Relaxed structures: Mn2PAs

Biaxial strain was applied to Mn2PAs in the (001) plane. Positive strain is tensile. Indices refer to the conventional cell of the ordered crystal (Pmc21). The atoms and the rest of the lattice relaxed, so that the only stress is the imposed one.

Mn2PAs (Pmc21), spin-polarized, relaxed in PBE (VASP):
{"group": "Pmc2_1", "cell": {"a": 3.304, "b": 5.96, "c": 5.327}, "sites": [["As", "2a", 0, 0.3255, 0.1892], ["Mn", "2a", 0, 0.0515, 0.5066], ["Mn", "2b", 0.5, 0.4371, 0.5024], ["P", "2b", 0.5, 0.1697, 0.8018]]}

Mn2PAs (Pmc21), -1.5% biaxial strain in the (001) plane, spin-polarized, relaxed in PBE (VASP):
{"group": "Pmc2_1", "cell": {"a": 3.255, "b": 5.87, "c": 5.384}, "sites": [["As", "2a", 0, 0.3247, 0.1888], ["Mn", "2a", 0, 0.0534, 0.5076], ["Mn", "2b", 0.5, 0.4366, 0.5004], ["P", "2b", 0.5, 0.1714, 0.8032]]}

Mn2PAs (Pmc21), -0.75% biaxial strain in the (001) plane, spin-polarized, relaxed in PBE (VASP):
{"group": "Pmc2_1", "cell": {"a": 3.28, "b": 5.915, "c": 5.355}, "sites": [["As", "2a", 0, 0.3251, 0.189], ["Mn", "2a", 0, 0.0524, 0.5071], ["Mn", "2b", 0.5, 0.4369, 0.5014], ["P", "2b", 0.5, 0.1706, 0.8025]]}

Mn2PAs (Pmc21), +0.75% biaxial strain in the (001) plane, spin-polarized, relaxed in PBE (VASP):
{"group": "Pmc2_1", "cell": {"a": 3.329, "b": 6.005, "c": 5.302}, "sites": [["As", "2a", 0, 0.326, 0.1896], ["Mn", "2a", 0, 0.0507, 0.5061], ["Mn", "2b", 0.5, 0.4373, 0.5034], ["P", "2b", 0.5, 0.1688, 0.8009]]}

Mn2PAs (Pmc21), +1.5% biaxial strain in the (001) plane, spin-polarized, relaxed in PBE (VASP):
{"group": "Pmc2_1", "cell": {"a": 3.354, "b": 6.049, "c": 5.279}, "sites": [["As", "2a", 0, 0.3264, 0.19], ["Mn", "2a", 0, 0.0497, 0.5055], ["Mn", "2b", 0.5, 0.4375, 0.5045], ["P", "2b", 0.5, 0.1677, 0.7999]]}

Mn2PAs (Pmc21), +1.5% biaxial strain in the (001) plane, other dimensions held, spin-polarized, relaxed in PBE (VASP):
{"group": "Pmc2_1", "cell": {"a": 3.354, "b": 6.049, "c": 5.327}, "sites": [["As", "2a", 0, 0.3265, 0.1909], ["Mn", "2a", 0, 0.0499, 0.5053], ["Mn", "2b", 0.5, 0.437, 0.5048], ["P", "2b", 0.5, 0.1675, 0.799]]}
